Relaxed structures: HfTi3Cr3N7

The amount of Pb in HfTi3Cr3N7 was varied, by putting it in place of one Ti atom (site 1 of 3) in cells of 42 and 28 atoms. In each cell the atoms and the lattice relaxed.

Pb substituting for Ti (site 1 of 3) in HfTi3Cr3N7 (R3m), 11.1% Pb, spin-polarized, relaxed in PBEsol:
42
Lattice="4.5505 2.6272 0.0002 0 5.2544 -0.0002 -1.5159 0.8752 16.8429" pbc="T T T"
Cr 0.006 0.029 0.232
Cr 1.495 2.607 0.232
Cr 3.061 5.238 0.232
N 1.516 4.379 1.376
N 3.033 7.006 1.376
N 0 1.751 1.461
Cr 0.002 3.486 2.556
Cr 3.049 3.51 2.556
Cr 1.505 6.137 2.556
N 1.518 2.627 3.619
N 0 5.254 3.619
N 3.034 5.254 3.62
Ti 0.001 1.751 4.789
Ti 1.516 4.378 4.771
Ti 3.033 7.007 4.771
N 0 3.505 5.974
N 3.032 3.502 5.975
N 1.518 6.129 5.975
Cr 1.518 2.628 7.072
Cr 0 5.253 7.072
Cr 3.033 5.255 7.069
N 0 1.751 8.165
N 1.517 4.378 8.164
N 3.034 7.006 8.164
Ti -0.006 3.5 9.334
Ti 3.033 3.509 9.334
Ti 1.524 6.126 9.335
N 3.033 5.255 10.522
N 1.517 2.627 10.556
N 0 5.254 10.556
Hf -0.018 1.762 11.889
Hf 1.535 4.389 11.891
Hf 3.034 6.985 11.891
N 3.033 3.417 13.192
N 0.074 3.546 13.192
N 1.443 6.173 13.191
Ti 1.515 2.628 14.69
Ti -0.002 5.256 14.69
Pb 3.034 5.254 14.671
N 1.368 4.291 16.036
N 0.15 6.919 16.039
N 3.035 7.178 16.036

Pb substituting for Ti (site 1 of 3) in HfTi3Cr3N7 (R3m), 16.7% Pb, spin-polarized, relaxed in PBEsol:
28
Lattice="-1.5202 -2.633 -0.0003 1.5202 -2.633 -0.0003 -1.5202 -0.8739 35.3314" pbc="T T T"
N -1.427 -2.499 0.153
Cr 0.093 -3.377 0.749
N 0.093 -3.377 2.534
Cr 0.093 -1.621 3.44
N -1.427 -2.499 4.652
Ti 0.093 -3.377 5.764
N 0.093 -1.622 6.971
Cr -1.427 -2.5 8.05
N 0.093 -3.377 9.152
Ti 0.093 -1.622 10.301
N -1.427 -2.5 11.519
Hf 0.093 -3.378 12.853
N 0.093 -1.623 14.189
Ti -1.427 -2.501 15.425
N 0.093 -3.378 16.57
Cr -1.427 -4.256 17.613
N -1.427 -2.501 18.767
Cr 0.093 -3.379 19.955
N -1.427 -4.257 20.986
Ti -1.427 -2.501 22.147
N 0.093 -3.379 23.334
Cr -1.427 -4.257 24.475
N -1.427 -2.502 25.507
Ti 0.093 -3.38 26.637
N -1.427 -4.257 27.879
Hf -1.427 -2.502 29.308
N 0.093 -3.38 30.367
Pb -1.427 -6.01 32.747
